Relaxed structures: LiBS2

A uniaxial stress strained LiBS2 along [0001]. Positive strain is tensile. Indices refer to the conventional cell of the ordered crystal (P3m1). The atoms and the rest of the lattice relaxed, so that the only stress is the imposed one.

LiBS2 (P3m1), -2% uniaxial strain along [0001], relaxed in LDA (VASP):
{"group": "P3m1", "cell": {"a": 3.297, "c": 6.004}, "sites": [["B", "1c", "2/3", "1/3", 0.032], ["Li", "1a", 0, 0, 0.5035], ["S", "1a", 0, 0, 0.8958], ["S", "1c", "2/3", "1/3", 0.3237]]}

LiBS2 (P3m1), -1% uniaxial strain along [0001], relaxed in LDA (VASP):
{"group": "P3m1", "cell": {"a": 3.292, "c": 6.065}, "sites": [["B", "1c", "2/3", "1/3", 0.0328], ["Li", "1a", 0, 0, 0.5036], ["S", "1a", 0, 0, 0.8969], ["S", "1c", "2/3", "1/3", 0.3218]]}

LiBS2 (P3m1), +1% uniaxial strain along [0001], relaxed in LDA (VASP):
{"group": "P3m1", "cell": {"a": 3.284, "c": 6.188}, "sites": [["B", "1c", "2/3", "1/3", 0.0345], ["Li", "1a", 0, 0, 0.5028], ["S", "1a", 0, 0, 0.8996], ["S", "1c", "2/3", "1/3", 0.3182]]}

LiBS2 (P3m1), +2% uniaxial strain along [0001], relaxed in LDA (VASP):
{"group": "P3m1", "cell": {"a": 3.28, "c": 6.249}, "sites": [["B", "1c", "2/3", "1/3", 0.0354], ["Li", "1a", 0, 0, 0.5021], ["S", "1a", 0, 0, 0.9011], ["S", "1c", "2/3", "1/3", 0.3165]]}

LiBS2 (P3m1), +2% uniaxial strain along [0001], other dimensions held, relaxed in LDA (VASP):
{"group": "P3m1", "cell": {"a": 3.287, "c": 6.249}, "sites": [["B", "1c", "2/3", "1/3", 0.0354], ["Li", "1a", 0, 0, 0.5017], ["S", "1a", 0, 0, 0.9012], ["S", "1c", "2/3", "1/3", 0.3166]]}
